Trigonal ZnSnS from first principles

ZnSnS was modelled from HgSnS (P3m1) by replacing Hg by Zn.

VASP relaxed the cell in r2SCAN, with PBE PAW potentials (S, Zn, Sn_d), a 450 eV cutoff, Gaussian smearing of 0.1 eV. That geometry also served for RPA@r2SCAN (VASP). A copy was also relaxed with PBEsol (Quantum ESPRESSO) and MS2 (GPAW).

Computing times, on virtual CPUs of a shared AMD EPYC server
Method | k-points | One run
r2SCAN (VASP) | 11×11×7 | not given
r2SCAN (GPAW) | 11×11×7 | 1.9 min on 4 CPUs
PBEsol (Quantum ESPRESSO) | 11×11×7 | not given
TASK (VASP) | 11×11×7 | not given
MS2 (GPAW) | 11×11×7 | 84 s on 6 CPUs
HSEsol (VASP) | 6×6×4 | not given
RPA@r2SCAN (VASP) | n/a | not given
One run is the wall time to compute the 3-atom cell from scratch, at fixed geometry with those k-points, plus any analysis of its bands, orbitals and charges, which differs between methods. The RPA's time for a cell covers about twenty starts of its program, on the primitive cell and several k-meshes, which count as one run.

The formation energy's elemental references include the S8 molecule. The RPA's numerical error is about 5 meV per atom in a crystal with a clear gap and 15 in one without, or at times three times that, so it doesn't resolve smaller differences. The Fermi velocity is from interpolated bands, which at times puts it 10 to 20% too low. The density of states is a broadened average over interpolated bands, and can be 20% or more from the value at the Fermi level itself.

The crystal is trigonal (P3m1). Its primitive cell in extended XYZ format, in Å:
3
Lattice="3.693 0 0 -1.8465 3.1982 0 0 0 5.2593" pbc="T T T"
S 1.846 1.066 3.749
Sn 0 2.132 1.686
Zn 0 0 4.941

Method | Formation energy (eV/atom) | Volume per atom (Å³) | Density of states at E_F (states/eV per atom) | Mean Fermi velocity (10⁵ m/s)
r2SCAN | −0.207 | 20.71 | 0.32 | 8.4
PBEsol | −0.251 | 20.04 | 0.33 | 8.5
RPA@r2SCAN | −0.275 | n/a | n/a | n/a
MS2 | n/a | 20.21 | 0.33 | 8.5

It has no band gap in r2SCAN. The hybrid HSE06 in the program VASP has no result, as its relaxation didn't settle in 14 steps. The machine-learned potential PET-OMat-S has no result, as it relaxes the parent to another structure.